Relaxed structures: ZnGa2SnN4

One point defect at a time was put into ZnGa2SnN4: Sn-on-Ga antisite (site 1 of 2); Zn-on-Sn antisite. The perfect cell has 40 atoms. Its lattice was held, and the atoms relaxed.

A neutral Sn-on-Ga antisite (site 1 of 2) in ZnGa2SnN4 (I-4), 40-atom cell, relaxed in r2SCAN:
{"group": "I-4", "cell": {"a": 10.37, "c": 9.197}, "sites": [["Ga", "2d", 0, 0.5, 0.75], ["Ga", "8g", 0.1015, 0.798, 0.2447], ["Ga", "8g", 0.1016, 0.3012, 0.0001], ["N", "8g", 0.0448, 0.1539, 0.3681], ["N", "8g", 0.0457, 0.6571, 0.1219], ["N", "8g", 0.053, 0.642, 0.6246], ["N", "8g", 0.059, 0.1535, 0.8785], ["N", "8g", 0.2392, 0.7491, 0.3777], ["Sn", "2b", 0, 0, 0.5], ["Sn", "2c", 0, 0.5, 0.25], ["Sn", "8g", 0.1002, 0.7961, 0.756], ["Zn", "2a", 0, 0, 0], ["Zn", "8g", 0.0995, 0.3029, 0.5008]]}

A neutral Sn-on-Ga antisite (site 1 of 2) in ZnGa2SnN4 (I-4), 40-atom cell, relaxed in PBEsol:
{"group": "I-4", "cell": {"a": 10.358, "c": 9.191}, "sites": [["Ga", "2d", 0, 0.5, 0.75], ["Ga", "8g", 0.1016, 0.3012, 0.0002], ["Ga", "8g", 0.1016, 0.7981, 0.2447], ["N", "8g", 0.0449, 0.1547, 0.3685], ["N", "8g", 0.0463, 0.6571, 0.1214], ["N", "8g", 0.0525, 0.642, 0.6241], ["N", "8g", 0.0589, 0.153, 0.879], ["N", "8g", 0.2393, 0.7496, 0.3782], ["Sn", "2b", 0, 0, 0.5], ["Sn", "2c", 0, 0.5, 0.25], ["Sn", "8g", 0.1002, 0.7962, 0.756], ["Zn", "2a", 0, 0, 0], ["Zn", "8g", 0.0996, 0.3028, 0.5009]]}

A neutral Zn-on-Sn antisite in ZnGa2SnN4 (I-4), 40-atom cell, spin-polarized, relaxed in r2SCAN:
{"group": "I-4", "cell": {"a": 10.37, "c": 9.197}, "sites": [["Ga", "2b", 0, 0, 0.5], ["Ga", "2c", 0, 0.5, 0.25], ["Ga", "8g", 0.0981, 0.8021, 0.7536], ["Ga", "8g", 0.0996, 0.2971, 0.9991], ["N", "8g", 0.042, 0.6469, 0.1262], ["N", "8g", 0.0466, 0.1559, 0.8772], ["N", "8g", 0.0529, 0.1417, 0.3731], ["N", "8g", 0.0586, 0.6538, 0.627], ["N", "8g", 0.2427, 0.248, 0.1276], ["Sn", "8g", 0.0995, 0.2996, 0.5001], ["Zn", "2a", 0, 0, 0], ["Zn", "2d", 0, 0.5, 0.75], ["Zn", "8g", 0.099, 0.8038, 0.2452]]}

A neutral Zn-on-Sn antisite in ZnGa2SnN4 (I-4), 40-atom cell, spin-polarized, relaxed in PBEsol:
{"group": "I-4", "cell": {"a": 10.358, "c": 9.191}, "sites": [["Ga", "2b", 0, 0, 0.5], ["Ga", "2c", 0, 0.5, 0.25], ["Ga", "8g", 0.0979, 0.8023, 0.7538], ["Ga", "8g", 0.0995, 0.2967, 0.9989], ["N", "8g", 0.042, 0.6475, 0.1267], ["N", "8g", 0.0469, 0.155, 0.8771], ["N", "8g", 0.0522, 0.1418, 0.3726], ["N", "8g", 0.0587, 0.6532, 0.6276], ["N", "8g", 0.2427, 0.2485, 0.128], ["Sn", "8g", 0.0994, 0.2997, 0.5002], ["Zn", "2a", 0, 0, 0], ["Zn", "2d", 0, 0.5, 0.75], ["Zn", "8g", 0.0993, 0.8038, 0.2453]]}
